Computed properties of Cs2AuSbCl6 (P4/mmm)

Cs2AuSbCl6 was built from Cs2AuSbI6 (P4/mmm; itself made from CsPbI3 by substitution) by replacing I by Cl.

How was it computed?
The geometry is from PBEsol (420 eV cutoff) under symmetry constraints. Values from the machine-learned potential PET-MAD-S 1.6 and r2SCAN follow a separate relaxation.

Computing times, on virtual CPUs of a shared Intel Xeon (Granite Rapids) server
Method | k-points | One run
PBEsol | 6×6×3 | 90 s on 1 CPU
r2SCAN | 6×6×3 | 48 s on 1 CPU
PET-MAD-S 1.6 | n/a | under 1 s on 1 CPU
One run is the wall time to compute the 10-atom cell from scratch, at fixed geometry with those k-points, plus any analysis of its bands, orbitals and charges, which differs between methods.

A machine-learned potential finds that this structure, once disturbed, distorts and gains at least 72 meV per atom. The density of states is a broadened average over interpolated bands, and can be 20% or more from the value at the Fermi level itself. In a related crystal, the density of states at E_F still moved on a denser k-mesh.

Where are the atoms?
{"space_group": "P4/mmm (No. 123)", "abc_angstrom": [5.223, 5.223, 11.083], "angles": [90, 90, 90], "sites": [["Sb", "1b", 0, 0, 0.5], ["Cl", "2f", 0, 0.5, 0], ["Cl", "2g", 0, 0, 0.2637], ["Cl", "2e", 0, 0.5, 0.5], ["Cs", "2h", 0.5, 0.5, 0.2142], ["Au", "1a", 0, 0, 0]]}

What does the calculation predict?
Property | PBEsol | PET-MAD-S 1.6 | r2SCAN
Formation energy (eV/atom) | −1.208 | −1.375 | −1.350
Volume per atom (Å³) | 30.24 | 31.96 | 31.49
Bulk modulus (GPa) | n/a | 23 | n/a
Density of states at E_F (states/eV per atom) | 0.19 | n/a | 0.18

It has no band gap in PBEsol.

What is known of its stability?
At 0 K, PET-MAD-S 1.6 finds it unstable, with imaginary vibration at the zone centre (down to 54i cm⁻¹).